Relaxed structures: ScVSi2

One point defect at a time was put into ScVSi2: Si vacancy (next to 4 Sc, 2 Si and 3 V); V-on-Si antisite (next to 4 Sc, 2 Si and 3 V); Si vacancy (next to 3 Sc, 2 Si and 4 V). The perfect cell has 32 atoms. Its lattice was held, and the atoms relaxed.

A neutral Si vacancy (next to 4 Sc, 2 Si and 3 V) in ScVSi2 (Pmn21), 32-atom cell, spin-polarized, relaxed in PBE (Quantum ESPRESSO):
31
Lattice="0 6.7543 5.0529 0 -6.7543 5.0529 7.241 0 5.0529" pbc="T T T"
Sc 0 0.565 1.97
Si 0 -2.083 3.291
Si 0 -5.178 4.317
Si 3.628 1.569 4.324
Sc 1.871 -0.53 4.424
Sc 5.449 -0.499 4.414
V 0 -2.912 5.68
V 3.645 -2.937 5.697
Si 1.729 2.098 5.676
V 3.596 3.817 5.697
V 0 3.851 5.686
Si 1.804 -4.623 5.803
Si 5.437 2.131 5.803
Si 1.807 -1.579 6.869
Si 5.43 -1.545 6.866
Sc 0 0.497 6.914
Sc 3.598 0.529 6.931
Si 1.811 5.21 6.866
V 1.847 -3.831 8.219
V 5.448 -3.826 8.185
V 1.793 2.928 8.185
V 5.394 2.923 8.219
Si 0 -2.194 8.34
Si 3.615 -2.143 8.336
Si 3.626 4.611 8.336
Si 3.613 1.569 9.377
Sc 1.792 -0.499 9.467
Sc 5.37 -0.53 9.477
Si 5.512 2.098 10.728
Si 5.434 -1.579 11.922
Sc 3.643 0.529 11.984

A neutral V-on-Si antisite (next to 4 Sc, 2 Si and 3 V) in ScVSi2 (Pmn21), 32-atom cell, spin-polarized, relaxed in PBE (Quantum ESPRESSO):
32
Lattice="0 6.7543 5.0529 0 -6.7543 5.0529 7.241 0 5.0529" pbc="T T T"
Sc 0 0.407 1.833
Si 0 -2.137 3.284
V 0 1.991 4.037
Si 0 -5.19 4.31
Sc 1.775 -0.467 4.421
Sc 5.459 -0.527 4.415
Si 3.668 1.532 4.357
V 0 -2.954 5.706
V 3.593 -2.939 5.68
V 0 3.812 5.729
V 3.648 3.815 5.68
Si 1.792 -4.653 5.826
Si 1.791 2.096 5.755
Si 5.449 2.101 5.826
Si 1.809 -1.577 6.869
Si 5.406 -1.589 6.852
Sc 0 0.506 6.905
Si 1.835 5.165 6.852
Sc 3.611 0.505 6.953
V 2.018 -3.814 8.233
V 5.436 -3.833 8.22
V 1.805 2.921 8.22
V 5.223 2.94 8.233
Si 0 -2.292 8.328
Si 3.667 -2.07 8.36
Si 3.574 4.684 8.36
Si 3.573 1.532 9.41
Sc 1.782 -0.527 9.468
Sc 5.466 -0.467 9.473
Si 5.45 2.096 10.808
Si 5.432 -1.577 11.921
Sc 3.63 0.505 12.006
